Relaxed structures from a DFT study of Ag on Si's site in SiC (F-43m)

They can include metastable forms and reference structures, such as a clean host or a free molecule. Learned potentials proposed many of the starting structures, and made any amorphous part.

A periodic cell (AgC36Si35, charge -3), relaxed in r2SCAN:
72
Lattice="0 -4.3567 8.7134 8.7134 0 4.3567 -4.3567 8.7134 0" pbc="T T T"
C -1.084 3.269 1.092
C 1.256 1.244 1.25
Si 2.184 0.025 2.178
Si 0.035 2.179 2.173
Si -2.175 4.357 2.17
Si 2.19 4.367 2.19
Si 0.001 6.543 2.18
C 1.097 -1.091 3.266
C -1.079 1.099 3.253
C 3.303 1.088 3.303
C 1.099 3.302 3.289
C -1.089 5.447 3.266
C 3.258 5.461 3.274
C 1.087 7.623 3.272
Si 0.002 0.012 4.33
Si 6.539 2.184 4.33
Si 4.38 0.004 4.371
Si -2.166 2.17 4.351
Si 2.189 2.189 4.353
Si 0.004 4.356 4.36
Si 4.347 4.385 4.357
Si -2.186 6.534 4.357
Si 2.176 6.54 4.39
C 3.271 -1.092 5.447
C 1.098 1.089 5.436
C -1.067 3.265 5.416
C -3.266 5.441 5.443
C 5.455 1.094 5.457
C 3.269 3.278 5.456
C 1.056 5.421 5.45
C 5.448 5.447 5.453
C 3.108 7.464 5.608
Si -0.029 -2.181 6.53
Si 2.176 -0.006 6.535
Si 6.542 -0.025 6.535
Si -0.004 2.17 6.527
Si 4.365 2.18 6.534
Si -2.185 4.324 6.535
Si 2.17 4.361 6.545
Si -0.005 6.525 6.544
Si 4.329 6.535 6.539
C -3.108 3.102 7.466
C 1.102 -1.1 7.617
C 5.413 -1.086 7.64
C -1.055 1.052 7.624
C 3.263 1.094 7.62
C 1.078 3.259 7.626
C 5.45 3.267 7.628
C -1.103 5.439 7.617
C 3.269 5.412 7.659
Ag 0.002 -4.352 8.714
Si 2.179 -2.186 8.739
Si 6.523 -2.178 8.711
Si 0.015 -0.021 8.709
Si 4.359 0.001 8.715
Si -2.179 2.174 8.686
Si 2.178 2.18 8.72
Si 4.353 4.343 8.736
Si -0.027 4.357 8.704
C 5.405 -3.273 9.773
C 3.282 -1.051 9.804
C 7.63 -1.062 9.761
C 1.09 1.085 9.805
C 5.446 1.071 9.766
C -1.09 3.258 9.803
C 3.261 3.254 9.812
Si 4.354 -2.164 10.893
Si 6.536 0.003 10.879
Si 4.383 2.176 10.895
Si 2.172 4.385 10.894
C 7.458 -3.105 11.817
C 5.419 -1.048 11.985

A periodic cell (AgC36Si35, charge -1, atomic moments summing to 1.2 μB), relaxed in r2SCAN:
72
Lattice="0 -4.3567 8.7134 8.7134 0 4.3567 -4.3567 8.7134 0" pbc="T T T"
C -1.087 3.276 1.09
C 1.237 1.257 1.223
Si 2.191 0.005 2.187
Si 0.009 2.206 2.186
Si -2.174 4.356 2.181
Si 2.182 4.365 2.186
Si 0.005 6.54 2.183
C -1.085 1.097 3.244
C 1.091 -1.092 3.263
C 3.288 1.096 3.288
C 1.097 3.293 3.287
C -1.086 5.447 3.268
C 3.256 5.445 3.277
C 1.095 7.626 3.275
Si 0 0.013 4.33
Si 6.526 2.209 4.342
Si 4.372 0.004 4.365
Ag 8.703 0.004 4.358
Si 2.184 2.188 4.36
Si -0.003 4.355 4.362
Si 4.347 4.373 4.363
Si -2.176 6.537 4.355
Si 2.162 6.512 4.376
C 3.27 -1.087 5.446
C 1.093 1.089 5.434
C 5.455 1.096 5.448
C -1.079 3.254 5.425
C -3.266 5.447 5.446
C 3.27 3.272 5.454
C 1.061 5.42 5.455
C 5.448 5.435 5.458
C 3.141 7.448 5.587
Si -0.009 -2.148 6.511
Si 2.18 0.006 6.53
Si 6.534 -0.017 6.533
Si 0 2.169 6.529
Si 4.362 2.181 6.539
Si -2.176 4.346 6.527
Si 2.175 4.354 6.547
Si -0.004 6.529 6.535
Si 4.346 6.504 6.557
C -3.129 3.096 7.495
C 1.099 -1.084 7.613
C 5.42 -1.094 7.633
C -1.065 1.06 7.618
C 3.265 1.095 7.623
C 1.082 3.258 7.626
C 5.451 3.266 7.629
C -1.099 5.441 7.622
C 3.269 5.41 7.661
Si 2.194 -2.154 8.71
Si 6.53 -2.18 8.709
Si 0.011 -0.009 8.71
Si 4.357 0.003 8.709
Si -2.163 2.145 8.716
Si 2.178 2.18 8.722
Si 6.539 2.17 8.705
Si 4.358 4.341 8.735
Si -0.013 4.354 8.707
C 5.419 -3.266 9.785
C 3.281 -1.059 9.805
C 7.624 -1.059 9.76
C 1.088 1.087 9.804
C 5.448 1.076 9.775
C -1.091 3.261 9.802
C 3.266 3.257 9.82
Si 4.356 -2.164 10.891
Si 6.535 0 10.879
Si 4.354 2.146 10.884
Si 2.171 4.375 10.89
C 7.495 -3.089 11.837
C 5.42 -1.054 11.981

A periodic cell (AgC36Si35, charge +1), relaxed in r2SCAN:
72
Lattice="0 -4.3567 8.7134 8.7134 0 4.3567 -4.3567 8.7134 0" pbc="T T T"
C -1.092 3.259 1.088
C 1.278 1.197 1.196
Si 2.236 -0.022 2.202
Si -0.003 2.186 2.187
Si -2.183 4.356 2.183
Si -0.001 6.518 2.178
C 1.096 -1.085 3.262
C -1.09 1.086 3.26
C 3.292 1.097 3.287
C 1.108 3.276 3.27
C -1.093 5.439 3.266
C 3.261 5.464 3.275
C 1.065 7.617 3.266
Si 0.002 4.348 4.343
Si 2.127 6.514 4.344
Si 0.007 0.004 4.352
Si 4.356 -0.003 4.371
Si -2.173 2.185 4.351
Si 2.187 2.181 4.362
Si 6.482 2.207 4.38
Si 4.345 4.376 4.363
Si -2.176 6.532 4.357
C 3.267 -1.093 5.446
C 1.098 1.083 5.439
C -1.063 3.255 5.418
C 3.264 3.28 5.449
C -3.265 5.438 5.448
C 1.072 5.426 5.445
C 5.45 5.455 5.442
C 5.421 1.1 5.459
C 3.084 7.529 5.555
Si 0.013 -2.175 6.527
Si 2.182 -0.003 6.533
Si 0.012 2.169 6.528
Si 4.34 2.19 6.544
Si -2.126 4.361 6.499
Si 2.171 4.354 6.533
Si 0.005 6.537 6.53
Si 4.368 6.533 6.543
Si 6.485 0.021 6.562
C -3.082 3.167 7.515
C 1.101 -1.107 7.626
C 5.418 -1.084 7.647
C -1.058 1.06 7.62
C 3.259 1.093 7.628
C 1.089 3.26 7.622
C 5.44 3.269 7.627
C -1.067 5.444 7.61
C 3.255 5.446 7.627
Ag 0.004 -4.356 8.713
Si 2.233 -2.164 8.688
Si 6.524 -2.173 8.712
Si 0.016 -0.019 8.716
Si 4.347 0.014 8.716
Si -2.126 2.148 8.724
Si 2.172 2.173 8.714
Si 0.002 4.347 8.7
Si 4.356 4.355 8.718
C 5.421 -3.259 9.783
C 3.285 -1.066 9.813
C 7.615 -1.083 9.793
C 1.09 1.079 9.805
C 5.456 1.101 9.808
C -1.067 3.255 9.802
C 3.258 3.272 9.808
Si 4.358 -2.169 10.894
Si 2.184 0.006 10.892
Si 6.538 0.004 10.899
Si 4.345 2.177 10.887
Si 2.124 4.337 10.87
C 7.436 -3.158 11.876
C 5.423 -1.058 11.981

A periodic cell (AgC36Si35, charge +3), relaxed in r2SCAN:
72
Lattice="0 -4.3567 8.7134 8.7134 0 4.3567 -4.3567 8.7134 0" pbc="T T T"
C -1.088 3.267 1.085
C 1.244 1.229 1.239
Si 2.222 -0.034 2.213
Si -0.024 2.207 2.212
Si -2.18 4.349 2.186
Si -0.001 6.518 2.17
C 1.094 -1.092 3.269
C -1.094 1.092 3.265
C 3.285 1.102 3.28
C 1.109 3.283 3.282
C -1.091 5.443 3.26
C 3.267 5.441 3.261
C 1.08 7.619 3.256
Si 0.009 0.007 4.349
Si -0.007 4.363 4.342
Si 2.143 6.497 4.31
Si 4.358 -0.011 4.361
Si 2.184 2.18 4.365
Si 6.496 2.211 4.385
Si 4.348 4.356 4.363
Si -2.167 6.533 4.353
C 3.269 -1.092 5.439
C 1.093 1.086 5.434
C 5.434 1.092 5.442
C -1.073 3.251 5.419
C 3.269 3.273 5.444
C -3.269 5.444 5.432
C 5.448 5.436 5.444
C 1.09 5.445 5.451
C 3.147 7.498 5.565
Si 0.029 -2.144 6.489
Si 2.185 0.004 6.521
Si 0.01 2.172 6.522
Si 4.344 2.184 6.536
Si 2.177 4.346 6.528
Si -2.15 4.382 6.49
Si -0.005 6.537 6.52
Si 6.497 0.031 6.559
Si 4.397 6.496 6.568
C -3.144 3.136 7.493
C 1.09 -1.089 7.613
C 5.423 -1.1 7.63
C -1.076 1.074 7.603
C 3.263 1.089 7.615
C 1.082 3.262 7.615
C 5.441 3.265 7.62
C -1.087 5.446 7.616
C 3.252 5.434 7.63
Ag 0.001 -4.325 8.707
Si 6.528 -2.182 8.705
Si 2.214 -2.147 8.68
Si 0.009 -0.006 8.716
Si 4.343 0.01 8.698
Si -2.145 2.136 8.743
Si 2.168 2.168 8.694
Si 6.527 2.185 8.703
Si -0.004 4.341 8.694
Si 4.362 4.345 8.708
C 5.422 -3.259 9.782
C 3.285 -1.068 9.811
C 7.606 -1.073 9.775
C 1.089 1.084 9.796
C 5.451 1.092 9.794
C -1.085 3.262 9.796
C 3.256 3.263 9.785
Si 4.31 2.142 10.85
Si 2.136 4.319 10.845
Si 4.356 -2.177 10.89
Si 2.173 0 10.883
Si 6.532 0.003 10.886
C 7.475 -3.139 11.828
C 5.433 -1.071 11.966

A periodic cell (AgC36Si35, charge -2, atomic moments summing to 0.6 μB), relaxed in r2SCAN:
72
Lattice="0 -4.3567 8.7134 8.7134 0 4.3567 -4.3567 8.7134 0" pbc="T T T"
C -1.086 3.277 1.091
C 1.264 1.252 1.214
Si 2.197 0.016 2.175
Si 0.025 2.194 2.17
Si -2.174 4.361 2.177
Si 2.193 4.37 2.188
Si 0.005 6.543 2.186
C -1.079 1.097 3.241
C 1.094 -1.088 3.256
C 3.295 1.097 3.292
C 1.102 3.297 3.283
C -1.088 5.449 3.27
C 3.258 5.461 3.277
C 1.086 7.626 3.278
Si 0.004 0.013 4.329
Si -2.165 2.173 4.347
Si 6.521 2.207 4.341
Si 4.371 0.008 4.369
Si 2.188 2.191 4.357
Si 0.001 4.352 4.359
Si 4.346 4.386 4.361
Si -2.184 6.537 4.358
Si 2.16 6.526 4.385
C 3.271 -1.088 5.448
C 1.1 1.089 5.435
C -1.069 3.258 5.42
C 1.054 5.416 5.449
C 5.448 1.101 5.453
C 3.269 3.28 5.456
C -3.265 5.444 5.454
C 5.451 5.445 5.455
C 3.108 7.465 5.58
Si -0.017 -2.166 6.535
Si 2.182 0.002 6.535
Si 6.532 -0.019 6.527
Si 0.004 2.17 6.53
Si 4.362 2.184 6.538
Si -2.168 4.332 6.537
Si 2.17 4.36 6.545
Si 0 6.528 6.54
Si 4.332 6.527 6.535
C -3.095 3.107 7.502
C 1.108 -1.091 7.62
C 5.419 -1.085 7.639
C -1.049 1.052 7.625
C 3.267 1.099 7.627
C 1.085 3.259 7.631
C 5.451 3.269 7.629
C -1.089 5.441 7.62
C 3.269 5.417 7.657
Ag 0.006 -4.35 8.714
Si 2.205 -2.164 8.719
Si 6.53 -2.174 8.711
Si 0.021 -0.014 8.713
Si 4.365 0.008 8.715
Si -2.156 2.156 8.701
Si 2.183 2.183 8.728
Si 4.358 4.347 8.738
Si -0.011 4.358 8.709
C 5.42 -3.265 9.783
C 7.632 -1.062 9.766
C 3.289 -1.05 9.805
C 1.094 1.089 9.81
C 5.454 1.083 9.777
C -1.08 3.258 9.803
C 3.268 3.264 9.827
Si 4.36 -2.157 10.893
Si 6.542 0.005 10.884
Si 4.381 2.171 10.903
Si 2.169 4.384 10.905
C 7.464 -3.093 11.854
C 5.417 -1.04 11.986

A periodic cell (AgC36Si35, atomic moments summing to 1.8 μB), relaxed in r2SCAN:
72
Lattice="0 -4.3567 8.7134 8.7134 0 4.3567 -4.3567 8.7134 0" pbc="T T T"
C -1.087 3.268 1.093
C 1.245 1.238 1.24
Si 2.21 -0.002 2.206
Si 0.002 2.203 2.202
Si -2.178 4.354 2.183
Si 2.182 4.362 2.183
Si -0.001 6.531 2.179
C 1.096 -1.091 3.267
C -1.085 1.093 3.261
C 3.295 1.096 3.292
C 1.102 3.289 3.286
C -1.089 5.444 3.268
C 3.263 5.453 3.27
C 1.088 7.621 3.267
Si 0.007 0.009 4.344
Si 4.37 0.001 4.367
Si -2.175 2.18 4.35
Si 2.187 2.184 4.362
Si 6.511 2.208 4.362
Si -0.001 4.354 4.356
Si 4.348 4.371 4.361
Si -2.175 6.534 4.357
Si 2.152 6.512 4.355
C 3.273 -1.092 5.444
C 1.097 1.087 5.44
C -1.071 3.254 5.424
C -3.267 5.443 5.443
C 5.449 1.094 5.452
C 3.267 3.276 5.451
C 1.069 5.43 5.453
C 5.448 5.444 5.452
C 3.123 7.478 5.594
Si 0.005 -2.152 6.506
Si 4.353 -2.18 6.536
Si 2.183 -0.002 6.53
Si 0.006 2.17 6.53
Si 4.354 2.183 6.536
Si -2.158 4.355 6.507
Si 2.171 4.353 6.541
Si 6.513 0.006 6.559
Si 4.363 6.51 6.564
C -3.121 3.118 7.479
C 1.098 -1.094 7.62
C 5.421 -1.094 7.637
C -1.066 1.064 7.62
C 3.264 1.091 7.621
C 1.081 3.262 7.626
C 5.443 3.266 7.627
C -1.097 5.442 7.617
C 3.26 5.423 7.646
Ag 0.004 -4.35 8.715
Si 2.206 -2.157 8.709
Si 6.527 -2.178 8.711
Si 0.012 -0.012 8.715
Si 4.353 0.005 8.71
Si -2.153 2.15 8.72
Si 2.173 2.174 8.711
Si 4.355 4.346 8.724
Si -0.013 4.355 8.703
C 5.418 -3.263 9.782
C 3.283 -1.062 9.809
C 7.62 -1.068 9.774
C 1.089 1.085 9.805
C 5.449 1.081 9.78
C -1.088 3.263 9.803
C 3.259 3.26 9.805
Si 4.357 -2.167 10.894
Si 6.536 0.006 10.883
Si 4.349 2.155 10.869
Si 2.149 4.354 10.867
C 7.473 -3.117 11.83
C 5.428 -1.058 11.978

A periodic cell (AgC36Si35, charge +2, atomic moments summing to 0.6 μB), relaxed in r2SCAN:
72
Lattice="0 -4.3567 8.7134 8.7134 0 4.3567 -4.3567 8.7134 0" pbc="T T T"
Ag 0.003 -0.001 0.005
C -1.088 3.269 1.088
C 1.236 1.223 1.228
Si 2.219 -0.033 2.212
Si -0.024 2.204 2.212
Si -2.181 4.356 2.187
Si 0.002 6.522 2.176
C 1.094 -1.089 3.273
C -1.096 1.094 3.27
C 3.284 1.098 3.283
C 1.109 3.281 3.283
C -1.088 5.444 3.264
C 3.269 5.449 3.271
C 1.083 7.618 3.266
Si 0 4.359 4.346
Si 2.146 6.506 4.338
Si 0.008 0.009 4.353
Si 4.361 -0.008 4.367
Si -2.18 2.186 4.356
Si 2.185 2.18 4.368
Si 6.501 2.203 4.388
Si 4.35 4.363 4.369
Si -2.166 6.535 4.355
C 3.272 -1.092 5.445
C 1.095 1.087 5.44
C -1.067 3.261 5.421
C -3.261 5.446 5.435
C 5.446 5.45 5.449
C 5.434 1.093 5.453
C 3.269 3.274 5.451
C 1.086 5.438 5.454
C 3.122 7.513 5.594
Si 0.029 -2.153 6.497
Si 4.358 -2.175 6.533
Si 2.187 0.005 6.527
Si 0.009 2.175 6.525
Si 4.347 2.185 6.543
Si -2.137 4.372 6.489
Si 2.177 4.35 6.539
Si 6.49 0.019 6.577
Si 4.378 6.506 6.574
C -3.123 3.159 7.478
C 1.094 -1.091 7.617
C 5.419 -1.091 7.646
C -1.075 1.076 7.612
C 3.263 1.091 7.623
C 1.083 3.263 7.621
C 5.443 3.269 7.627
C -1.081 5.444 7.618
C 3.258 5.435 7.641
Si 2.213 -2.155 8.683
Si 6.529 -2.177 8.714
Si 0.01 -0.006 8.715
Si 4.342 0.005 8.71
Si -2.146 2.149 8.733
Si 2.17 2.172 8.703
Si -0.001 4.346 8.702
Si 4.361 4.348 8.718
C 5.427 -3.258 9.793
C 3.279 -1.072 9.818
C 7.612 -1.072 9.783
C 1.09 1.085 9.8
C 5.45 1.086 9.798
C -1.082 3.262 9.801
C 3.26 3.263 9.795
Si 4.356 -2.175 10.896
Si 2.176 0.004 10.89
Si 6.536 0.002 10.893
Si 4.33 2.15 10.86
Si 2.143 4.322 10.859
C 7.486 -3.137 11.839
C 5.433 -1.071 11.976

A periodic cell (AgC72Si71, charge -1, atomic moments summing to 1.2 μB), relaxed in r2SCAN:
144
Lattice="-8.7134 -6.535 6.535 -8.7134 -6.535 -6.535 8.7134 -6.535 6.535" pbc="T T T"
Si -6.53 -6.539 -4.348
C -7.626 -7.631 -3.265
C -5.432 -5.443 -3.251
Si -4.355 -10.887 -2.181
Si -10.893 -8.721 -2.18
Si -6.539 -8.714 -2.178
Si -4.356 -6.537 -2.171
C -11.986 -9.802 -1.089
C -7.623 -9.81 -1.086
C -3.292 -9.775 -1.093
C -9.801 -7.625 -1.094
C -5.457 -7.62 -1.085
C -3.266 -5.451 -1.087
Si -10.899 -10.893 -0.004
Si -6.53 -10.894 -0.002
Si -2.185 -10.87 -0.017
Si -8.715 -8.715 -0.004
Si -4.365 -8.705 -0.002
Si -6.547 -6.536 -0.001
Si -2.175 -6.537 0
Si -4.366 -4.368 0.001
Si -0.004 -4.354 0.002
Si -2.187 -2.2 0.018
C -11.989 -11.98 1.086
C -7.624 -11.984 1.082
C -3.259 -11.98 1.088
C -9.807 -9.804 1.083
C -5.443 -9.806 1.087
C -1.093 -9.791 1.091
C -7.631 -7.628 1.09
C -3.267 -7.621 1.086
C 1.086 -7.624 1.089
C -5.457 -5.453 1.085
C -1.089 -5.448 1.091
C -3.294 -3.298 1.092
C 1.091 -3.284 1.097
C 1.232 -11.821 1.223
C -1.211 -1.265 1.236
Si -10.9 -13.07 2.173
Si -6.529 -13.068 2.172
Si -2.177 -13.091 2.18
Si -13.074 -10.886 2.177
Si -8.718 -10.901 2.165
Si -4.348 -10.894 2.175
Si -0.001 -10.867 2.19
Si -10.891 -8.71 2.178
Si -6.535 -8.718 2.173
Si -2.179 -8.71 2.178
Si 2.18 -8.708 2.181
Si -8.714 -6.537 2.188
Si -4.357 -6.535 2.171
Si -0.001 -6.536 2.181
Si -2.182 -4.362 2.185
Si 2.178 -4.364 2.18
Si -0.012 -2.21 2.198
C -9.8 -16.3 3.232
C -7.627 -9.826 3.242
C -11.986 -14.155 3.265
C -3.286 -14.162 3.285
C -7.623 -14.149 3.259
C -9.808 -11.984 3.26
C -5.443 -11.981 3.263
C -1.09 -11.979 3.263
C -11.979 -9.803 3.265
C -3.264 -9.802 3.268
C 1.089 -9.778 3.29
C -9.804 -7.627 3.27
C -5.433 -7.629 3.25
C -1.092 -7.621 3.272
C 3.273 -7.624 3.269
C -3.274 -5.451 3.269
C 1.092 -5.455 3.274
C -1.089 -3.305 3.301
C 3.262 -3.269 3.267
Si -8.724 -17.397 4.335
Si -10.894 -15.244 4.349
Si -0.001 -13.069 4.346
Si -8.717 -8.739 4.344
Si -6.531 -6.534 4.347
Si -6.537 -15.241 4.352
Si -8.716 -13.069 4.351
Si -4.359 -13.069 4.36
Si -10.894 -10.895 4.356
Si -6.534 -10.895 4.351
Si -2.175 -10.894 4.354
Si 2.178 -10.887 4.359
Si -4.358 -8.717 4.356
Si -0.002 -8.704 4.367
Si 4.366 -8.71 4.36
Si -2.184 -6.536 4.359
Si 2.185 -6.537 4.359
Si -4.362 -4.356 4.354
Si -0.001 -4.373 4.369
C -9.923 -18.342 5.298
C -7.482 -7.786 5.311
C -7.621 -16.323 5.436
C -9.801 -14.158 5.443
C -5.452 -14.15 5.446
C -7.63 -11.978 5.442
C -3.26 -11.985 5.447
C 1.083 -11.979 5.444
C -9.81 -9.814 5.444
C -5.425 -9.83 5.444
C 3.271 -9.802 5.446
C -3.273 -7.625 5.447
C 5.455 -7.625 5.448
C -5.448 -5.442 5.443
C 3.273 -5.447 5.445
C -1.092 -9.8 5.45
C 1.091 -7.62 5.45
C -1.092 -5.455 5.454
Si -6.524 -17.4 6.528
Si -8.713 -15.251 6.532
Si -4.352 -15.235 6.531
Si -6.543 -13.068 6.532
Si -2.169 -13.069 6.534
Si -4.349 -10.903 6.536
Si 0 -10.89 6.537
Si -6.524 -8.742 6.54
Si -2.183 -8.712 6.536
Si 2.184 -8.711 6.534
Si -4.369 -6.536 6.534
Si 0 -6.535 6.533
Si 4.371 -6.534 6.535
Ag 8.689 -6.536 6.535
C -5.426 -16.31 7.622
C -3.261 -14.153 7.619
C -5.45 -11.988 7.62
C -1.085 -11.98 7.627
C -3.27 -9.802 7.622
C 1.091 -9.796 7.619
C -5.447 -7.63 7.625
C -1.091 -7.614 7.614
C 3.273 -7.623 7.622
Si -4.359 -13.069 8.707
Si -2.177 -10.884 8.712
Si 2.175 -10.893 8.711
Si -4.36 -8.716 8.715
Si -0.001 -8.697 8.698
Si 4.356 -8.719 8.715
C -3.285 -11.978 9.782
C 1.087 -11.975 9.799
C 3.261 -9.802 9.802
Si -2.178 -13.051 10.888

A periodic cell (AgC72Si71, charge +1), relaxed in r2SCAN:
144
Lattice="-8.7134 -6.535 6.535 -8.7134 -6.535 -6.535 8.7134 -6.535 6.535" pbc="T T T"
Si -6.473 -6.556 -4.336
C -7.619 -7.618 -3.279
C -5.414 -5.444 -3.246
Si -10.892 -8.707 -2.178
Si -6.534 -8.714 -2.179
Si -8.713 -6.536 -2.184
Si -4.34 -6.543 -2.167
C -11.97 -9.799 -1.093
C -7.625 -9.799 -1.092
C -3.298 -9.781 -1.094
C -9.797 -7.623 -1.095
C -5.452 -7.619 -1.09
C -3.26 -5.447 -1.084
Si -10.886 -10.891 -0.001
Si -6.541 -10.889 0
Si -2.237 -10.87 0.017
Si -8.714 -8.713 -0.001
Si -4.371 -8.7 0.004
Si -6.544 -6.536 -0.002
Si -2.169 -6.535 -0.002
Si -4.372 -4.371 -0.008
Si -2.24 -2.202 -0.019
C -11.969 -11.982 1.089
C -7.626 -11.98 1.089
C -3.304 -11.974 1.095
C -9.8 -9.801 1.09
C -5.454 -9.796 1.09
C -1.093 -9.813 1.081
C -7.628 -7.623 1.091
C -3.26 -7.623 1.081
C 1.084 -7.63 1.088
C -5.452 -5.453 1.085
C -1.084 -5.443 1.087
C -3.3 -3.292 1.092
C 1.094 -3.26 1.082
C 1.279 -11.883 1.188
C -1.28 -1.192 1.19
Si -10.885 -13.073 2.18
Si -6.54 -13.07 2.181
Si -2.239 -13.052 2.2
Si -13.054 -10.893 2.177
Si -8.717 -10.895 2.177
Si -4.378 -10.884 2.187
Si -0.008 -10.894 2.175
Si -10.892 -8.716 2.176
Si -6.535 -8.706 2.176
Si -2.179 -8.713 2.176
Si 2.18 -8.714 2.169
Si -8.713 -6.537 2.182
Si -4.342 -6.529 2.163
Si 0 -6.536 2.176
Si -2.179 -4.359 2.169
Si 2.179 -4.359 2.177
Si 0.009 -2.179 2.177
C -5.415 -7.628 3.243
C -11.97 -14.164 3.272
C -7.625 -14.163 3.27
C -3.298 -14.164 3.29
C -9.8 -11.981 3.27
C -5.454 -11.981 3.274
C -1.093 -11.988 3.256
C -11.978 -9.802 3.27
C -7.617 -9.803 3.268
C -3.264 -9.807 3.264
C 1.096 -9.806 3.264
C -9.808 -7.619 3.277
C -1.087 -7.627 3.263
C 3.257 -7.627 3.262
C -3.258 -5.445 3.26
C 1.087 -5.445 3.264
C -1.096 -3.267 3.265
C 3.265 -3.266 3.263
Si 4.336 -8.724 4.346
Si -6.476 -6.517 4.333
Si -4.336 -4.35 4.347
Si -10.891 -15.248 4.364
Si -6.534 -15.249 4.356
Si -8.713 -13.072 4.357
Si -4.372 -13.066 4.37
Si -10.891 -10.894 4.356
Si -6.535 -10.895 4.364
Si -2.179 -10.894 4.357
Si 2.18 -10.901 4.356
Si -8.722 -8.714 4.356
Si -4.343 -8.716 4.354
Si -0.003 -8.714 4.357
Si -2.173 -6.536 4.353
Si 2.173 -6.535 4.354
Si 0.003 -4.358 4.357
Si 4.343 -4.357 4.355
C -7.433 -7.728 5.343
C -9.797 -14.165 5.447
C -7.628 -11.98 5.447
C -3.26 -11.989 5.448
C 1.085 -11.983 5.44
C -5.414 -9.829 5.441
C -1.087 -9.808 5.443
C 3.257 -9.808 5.443
C -3.258 -7.628 5.443
C 1.087 -7.627 5.443
C 5.407 -7.632 5.439
C -5.408 -5.441 5.438
C -1.087 -5.446 5.443
C 3.258 -5.445 5.445
C -7.618 -16.35 5.452
C -5.452 -14.161 5.452
C -9.807 -9.794 5.452
Si -6.473 -17.405 6.516
Si -8.712 -15.254 6.534
Si -4.339 -15.238 6.529
Si -6.544 -13.073 6.534
Si -2.168 -13.072 6.535
Si -8.713 -10.889 6.533
Si -4.342 -10.908 6.541
Si 0 -10.895 6.534
Si -2.173 -8.718 6.535
Si 2.173 -8.717 6.535
Ag -8.713 -6.541 6.534
Si -4.333 -6.537 6.534
Si 0 -6.536 6.534
Si 4.333 -6.535 6.535
Si -6.475 -8.739 6.552
C -5.413 -16.316 7.627
C -3.26 -14.154 7.622
C -5.454 -11.985 7.618
C -1.084 -11.984 7.628
C -3.258 -9.81 7.626
C 1.087 -9.808 7.625
C -5.408 -7.634 7.629
C -1.086 -7.629 7.624
C 3.258 -7.626 7.625
Si -4.372 -13.079 8.7
Si -2.179 -10.902 8.712
Si 2.178 -10.894 8.711
Si -4.335 -8.724 8.721
Si 0.003 -8.714 8.712
Si 4.342 -8.715 8.714
C -3.299 -11.98 9.78
C 1.093 -11.989 9.811
C -1.096 -9.806 9.804
C 3.265 -9.808 9.805
Si -2.239 -13.092 10.869
Si 0.009 -10.894 10.893
C -1.278 -11.883 11.881
